Y4Se3S3 (Pmc21)

Y4Se3S3 was modelled from La2S3 (Pnma) by replacing 50% of the S by Se in an ordered pattern, then replacing La by Y.

Structure relaxed by HSE06 in our DFT code. Relaxed separately: r2SCAN (our DFT code) and the machine-learned potential PET-OMat-S.

Computing times, on virtual CPUs of a shared AMD EPYC server
Method | k-points | One run
HSE06 (our DFT code) | 3×5×1 | 2 min on 2 CPUs
r2SCAN (our DFT code) | 3×5×1 | 86 s on 1 CPU
LAK (VASP) | 3×5×1 | not given
TM (VASP) | 3×5×1 | not given
HISS (our DFT code) | 2×3×1 | 82 s on 2 CPUs
PET-OMat-S | n/a | under 1 s on 1 CPU
One run is the wall time to compute the 20-atom cell from scratch, at fixed geometry with those k-points, plus any analysis of its bands, orbitals and charges, which differs between methods.

The formation energy's elemental references include the S8 molecule.

The crystal is orthorhombic (Pmc21). Its primitive cell in extended XYZ format, in Å:
20
Lattice="7.3891 0 0 0 3.9378 0 0 0 15.8879" pbc="T T T"
S 3.7 0.984 14.361
S 0.005 0.984 9.47
S 4.805 0.984 4.489
S 1.111 0.984 3.455
S 0.885 2.953 14.9
S 4.58 2.953 8.931
Se 3.621 2.953 1.776
Se 7.315 2.953 6.168
Se 2.653 2.953 11.414
Se 6.348 2.953 12.418
Se 6.454 0.984 1.11
Se 2.76 0.984 6.834
Y 4.904 0.984 10.921
Y 2.644 2.953 4.629
Y 6.339 2.953 3.315
Y 1.209 0.984 12.91
Y 5.621 0.984 7.213
Y 1.658 2.953 8.624
Y 5.353 2.953 15.208
Y 1.926 0.984 0.731

Property | HSE06 | r2SCAN | PET-OMat-S
Band gap (eV) | 1.42 | 1.03 | n/a
Formation energy (eV/atom) | −2.222 | −2.285 | −1.973
Volume per atom (Å³) | 23.11 | 23.30 | 23.36
Bulk modulus (GPa) | n/a | n/a | 64
Harmonic-mean electron mass (m_e) | n/a | 0.395 | n/a
Harmonic-mean hole mass (m_e) | n/a | 0.93 | n/a

In HSE06 the gap is indirect. PBEsol in our DFT code disagrees on the band gap, giving 0.49 eV. Local-orbital vdW-DF-C09 in the program SIESTA disagrees on the band gap, giving 0.61 eV.

At 0 K, PBEsol in our DFT code finds no imaginary vibration at the zone centre.